Hf3CN (R3c)

Hf3CN was derived from Zr3CN (R3c; itself made from Zr3N2 by substitution) by replacing Zr by Hf.

How was it computed?
PBE: plane-wave DFT (GPAW), gave the structure
PET-OMAD-S: machine-learned potential, relaxed for itself
optB88-vdW: plane-wave DFT (VASP), relaxed for itself

Computing times, on virtual CPUs of a shared server
Method | k-points | One run
PBE (GPAW) | 7×7×7 | 4.1 min on 8 CPUs
optB88-vdW (VASP) | 7×7×7 | not given
r2SCAN (VASP) | 7×7×7 | not given
PET-OMAD-S | n/a | under 1 s on 1 CPU
One run is the wall time to compute the 10-atom cell from scratch, at fixed geometry with those k-points, plus any analysis of its bands, orbitals and charges, which differs between methods.

The density of states is a broadened average over interpolated bands, and can be 20% or more from the value at the Fermi level itself. The formation energy's elemental references include diamond-cubic C.

Where are the atoms?
data_Hf3CN
_symmetry_space_group_name_H-M 'R3c'
_symmetry_Int_Tables_number 161
_cell_length_a 5.636
_cell_length_b 5.636
_cell_length_c 15.786
_cell_angle_alpha 90
_cell_angle_beta 90
_cell_angle_gamma 120
loop_
_atom_site_label
_atom_site_fract_x
_atom_site_fract_y
_atom_site_fract_z
C1 0 0 0.3387
N1 0 0 0.1614
Hf1 0.0029 0.3265 0.25

What does the calculation predict?
Property | PBE | PET-OMAD-S | optB88-vdW
Formation energy (eV/atom) | −1.039 | −1.199 | −1.177
Volume per atom (Å³) | 14.48 | 13.99 | 14.33
Bulk modulus (GPa) | n/a | 205 | n/a
Density of states at E_F (states/eV per atom) | 0.72 | n/a | 0.73

It has no band gap in PBE, and the states at the Fermi level are mainly Hf d.

What is known of its stability?
At 0 K, PET-OMAD-S finds no imaginary vibration in a supercell of 80 atoms.